Relaxed structures: TaVAl

In TaVAl, a fraction x of the Ta atoms was replaced by Nb. Every composition used one cell of 12 atoms with 4 of these sites, and the atoms and the lattice relaxed.

TaVAl (Imma), relaxed in BEEF-vdW (VASP):
{"group": "Imma", "cell": {"a": 4.985, "b": 5.11, "c": 7.334}, "sites": [["Al", "4a", 0, 0, 0], ["Ta", "4e", 0, 0.25, 0.6259], ["V", "4c", 0.25, 0.25, 0.25]]}

TaVAl (Imma), relaxed in r2SCAN+SOC (our DFT code):
{"group": "Imma", "cell": {"a": 4.966, "b": 5.075, "c": 7.313}, "sites": [["Al", "4a", 0, 0, 0], ["Ta", "4e", 0, 0.25, 0.6259], ["V", "4c", 0.25, 0.25, 0.25]]}

Ta3NbV4Al4 (Pmm2), relaxed in PBEsol (our DFT code):
{"group": "Pmm2", "cell": {"a": 4.894, "b": 5.097, "c": 7.29}, "sites": [["Al", "2g", 0, 0.2499, 0.9999], ["Al", "2h", 0.5, 0.25, 0.5001], ["Nb", "1d", 0.5, 0.5, 0.1267], ["Ta", "1a", 0, 0, 0.6262], ["Ta", "1b", 0, 0.5, 0.3742], ["Ta", "1c", 0.5, 0, 0.8724], ["V", "2e", 0.2488, 0, 0.2507], ["V", "2f", 0.2495, 0.5, 0.7496]]}

Ta3NbV4Al4 (Pmm2), relaxed in BEEF-vdW (VASP):
{"group": "Pmm2", "cell": {"a": 4.971, "b": 5.127, "c": 7.347}, "sites": [["Al", "2g", 0, 0.2499, 0.9999], ["Al", "2h", 0.5, 0.25, 0.5001], ["Nb", "1d", 0.5, 0.5, 0.1263], ["Ta", "1a", 0, 0, 0.6258], ["Ta", "1b", 0, 0.5, 0.3745], ["Ta", "1c", 0.5, 0, 0.8727], ["V", "2e", 0.2489, 0, 0.2507], ["V", "2f", 0.2496, 0.5, 0.7496]]}

Ta3NbV4Al4 (Pmm2), relaxed in r2SCAN+SOC (our DFT code):
{"group": "Pmm2", "cell": {"a": 4.956, "b": 5.092, "c": 7.328}, "sites": [["Al", "2g", 0, 0.2498, 0.9998], ["Al", "2h", 0.5, 0.2499, 0.5002], ["Nb", "1d", 0.5, 0.5, 0.1264], ["Ta", "1a", 0, 0, 0.6258], ["Ta", "1b", 0, 0.5, 0.3746], ["Ta", "1c", 0.5, 0, 0.8726], ["V", "2e", 0.2488, 0, 0.2508], ["V", "2f", 0.2497, 0.5, 0.7496]]}

TaNbV2Al2 (Imm2), relaxed in r2SCAN (our DFT code):
{"group": "Imm2", "cell": {"a": 4.946, "b": 5.113, "c": 7.341}, "sites": [["Al", "4d", 0, 0.2498, 0], ["Nb", "2a", 0, 0, 0.6263], ["Ta", "2b", 0, 0.5, 0.373], ["V", "4c", 0.2492, 0, 0.2503]]}

TaNbV2Al2 (Imm2), relaxed in PBEsol (our DFT code):
{"group": "Imm2", "cell": {"a": 4.873, "b": 5.118, "c": 7.305}, "sites": [["Al", "4d", 0, 0.2499, 0], ["Nb", "2a", 0, 0, 0.6271], ["Ta", "2b", 0, 0.5, 0.3723], ["V", "4c", 0.2494, 0, 0.2503]]}

TaNbV2Al2 (Imm2), relaxed in BEEF-vdW (VASP):
{"group": "Imm2", "cell": {"a": 4.957, "b": 5.145, "c": 7.36}, "sites": [["Al", "4d", 0, 0.2499, 0], ["Nb", "2a", 0, 0, 0.6263], ["Ta", "2b", 0, 0.5, 0.373], ["V", "4c", 0.2493, 0, 0.2503]]}

TaNbV2Al2 (Imm2), relaxed in r2SCAN+SOC (our DFT code):
{"group": "Imm2", "cell": {"a": 4.944, "b": 5.11, "c": 7.343}, "sites": [["Al", "4d", 0, 0.2499, 0], ["Nb", "2a", 0, 0, 0.6263], ["Ta", "2b", 0, 0.5, 0.373], ["V", "4c", 0.2491, 0, 0.2503]]}

TaNbV2Al2 (Imm2), relaxed in HSE06 (our DFT code):
{"group": "Imm2", "cell": {"a": 4.96, "b": 5.07, "c": 7.325}, "sites": [["Al", "4d", 0, 0.25, 0], ["Nb", "2a", 0, 0, 0.6264], ["Ta", "2b", 0, 0.5, 0.3725], ["V", "4c", 0.2487, 0, 0.2505]]}

TaNb3V4Al4 (Pmm2), relaxed in PBEsol (our DFT code):
{"group": "Pmm2", "cell": {"a": 4.84, "b": 5.147, "c": 7.327}, "sites": [["Al", "2g", 0, 0.2501, 0.0001], ["Al", "2h", 0.5, 0.2502, 0.4999], ["Nb", "1a", 0, 0, 0.6279], ["Nb", "1c", 0.5, 0, 0.8706], ["Nb", "1d", 0.5, 0.5, 0.1297], ["Ta", "1b", 0, 0.5, 0.3713], ["V", "2e", 0.2487, 0, 0.2508], ["V", "2f", 0.2492, 0.5, 0.7495]]}

TaNb3V4Al4 (Pmm2), relaxed in BEEF-vdW (VASP):
{"group": "Pmm2", "cell": {"a": 4.938, "b": 5.166, "c": 7.375}, "sites": [["Al", "2g", 0, 0.2501, 0.0002], ["Al", "2h", 0.5, 0.2502, 0.4999], ["Nb", "1a", 0, 0, 0.6263], ["Nb", "1c", 0.5, 0, 0.8722], ["Nb", "1d", 0.5, 0.5, 0.1281], ["Ta", "1b", 0, 0.5, 0.3727], ["V", "2e", 0.2488, 0, 0.2508], ["V", "2f", 0.2494, 0.5, 0.7495]]}

TaNb3V4Al4 (Pmm2), relaxed in r2SCAN+SOC (our DFT code):
{"group": "Pmm2", "cell": {"a": 4.928, "b": 5.131, "c": 7.359}, "sites": [["Al", "2g", 0, 0.2502, 0.0003], ["Al", "2h", 0.5, 0.2503, 0.4998], ["Nb", "1a", 0, 0, 0.6261], ["Nb", "1c", 0.5, 0, 0.8722], ["Nb", "1d", 0.5, 0.5, 0.128], ["Ta", "1b", 0, 0.5, 0.3729], ["V", "2e", 0.2486, 0, 0.2509], ["V", "2f", 0.2495, 0.5, 0.7495]]}

NbVAl (Imma), relaxed in BEEF-vdW (VASP):
{"group": "Imma", "cell": {"a": 4.913, "b": 5.191, "c": 7.393}, "sites": [["Al", "4a", 0, 0, 0], ["Nb", "4e", 0, 0.25, 0.6286], ["V", "4c", 0.25, 0.25, 0.25]]}

NbVAl (Imma), relaxed in r2SCAN+SOC (our DFT code):
{"group": "Imma", "cell": {"a": 4.91, "b": 5.154, "c": 7.377}, "sites": [["Al", "4a", 0, 0, 0], ["Nb", "4e", 0, 0.25, 0.6281], ["V", "4c", 0.25, 0.25, 0.25]]}

NbVAl (Imma), relaxed in HSE06 (our DFT code):
{"group": "Imma", "cell": {"a": 4.916, "b": 5.106, "c": 7.356}, "sites": [["Al", "4a", 0, 0, 0], ["Nb", "4e", 0, 0.25, 0.628], ["V", "4c", 0.25, 0.25, 0.25]]}
